Crystal record: Sc3GaAl2N6 (P3m1)

Sc3GaAl2N6 was derived from In3GaAl2N6 (P3m1; itself made from AlN by substitution) by rearranging the Al and Ga atoms into a pattern of space group P3m1, then replacing In by Sc.

How was it computed?
PBEsol: plane-wave DFT (VASP), gave the structure
PET-OMat-S: machine-learned potential, relaxed for itself

Computing times, on virtual CPUs of a shared server
Method | k-points | One run
PBEsol (VASP) | 8×8×1 | 2.7 min on 4 CPUs
PET-OMat-S | n/a | under 1 s on 1 CPU
One run is the wall time to compute the 24-atom cell from scratch, at fixed geometry with those k-points, plus any analysis of its bands, orbitals and charges, which differs between methods.

Where are the atoms?
The crystal is trigonal (P3m1). Its primitive cell in extended XYZ format, in Å:
24
Lattice="2.8755 0 -1.6602 -2.8755 0 -1.6602 0 31.2681 0" pbc="T T T"
N 0 11.294 0
N 0 26.785 0
N -0.959 13.647 -1.66
N -0.959 29.281 -1.66
N 0 5.715 0
N 0 21.197 0
N -0.959 8.538 -1.66
N -0.959 24.021 -1.66
N 0 0.552 0
N 0 16.047 0
N -0.959 3.341 -1.66
N -0.959 18.824 -1.66
Al -0.959 5.218 -1.66
Al -0.959 20.701 -1.66
Al -0.959 15.542 -1.66
Al 0 13.175 0
Ga -0.959 31.258 -1.66
Ga 0 28.738 0
Sc -0.959 10.654 -1.66
Sc -0.959 26.137 -1.66
Sc 0 7.85 0
Sc 0 23.332 0
Sc 0 2.694 0
Sc 0 18.184 0

What is known of its stability?
At 0 K, PET-OMat-S finds no imaginary vibration at the zone centre.

What does the calculation predict?
Property | PBEsol | PET-OMat-S
Band gap (eV) | 2.59 | n/a
Formation energy (eV/atom) | −1.419 | −1.349
Volume per atom (Å³) | 12.44 | 12.79
Bulk modulus (GPa) | n/a | 154

In PBEsol the valence edge is mainly N p; the conduction edge is mainly N s and Ga s.